Tetragonal Ag3CuAl2 from first principles

The starting structure is that of Ag (Fm-3m), with 1/6 of the Ag replaced by Cu and 1/3 of the Ag replaced by Al in one ordered arrangement.

Structure relaxed by r2SCAN in our DFT code. Relaxed separately: PBEsol (our DFT code) and the machine-learned potential PET-OMAD-S.

Computing times, on virtual CPUs of a shared AMD EPYC server
Method | k-points | One run
r2SCAN (our DFT code) | 12×12×4 | 1.9 min on 1 CPU
r2SCAN (VASP) | 12×12×4 | not given
PBEsol (our DFT code) | 12×12×4 | 63 s on 1 CPU
r2SCAN (our DFT code, second run) | 12×12×4 | 38 s on 1 CPU
HSE06 (our DFT code) | 11×11×4 | 74 s on 6 CPUs
HSEsol (our DFT code) | 11×11×4 | 57 s on 6 CPUs
PET-OMAD-S | n/a | under 1 s on 1 CPU
One run is the wall time to compute the 6-atom cell from scratch, at fixed geometry with those k-points, plus any analysis of its bands, orbitals and charges, which differs between methods.

The density of states is a broadened average over interpolated bands, and can be 20% or more from the value at the Fermi level itself.

Tetragonal, P4mm (No. 99), with a = 2.967 Å, c = 10.579 Å
Al 1b (1/2, 1/2, 0.4789), 1b (1/2, 1/2, 0.8289)
Cu 1a (0, 0, 0.3502)
Ag 1a (0, 0, 0.9980), 1b (1/2, 1/2, 0.1895), 1a (0, 0, 0.6544)

Property | r2SCAN | PBEsol | PET-OMAD-S
Formation energy (eV/atom) | −0.038 | −0.079 | −0.071
Volume per atom (Å³) | 15.52 | 15.22 | 15.24
Bulk modulus (GPa) | n/a | 113 | 110
Density of states at E_F (states/eV per atom) | 0.24 | 0.24 | n/a
Highest phonon at Γ (cm⁻¹) | n/a | 264 | 259

It has no band gap in r2SCAN. It has none in HSE06 or HSEsol either. The force field EAM has no result, as it relaxes the parent to another structure.

At 0 K, PET-OMAD-S finds no imaginary vibration in a supercell of 24 atoms.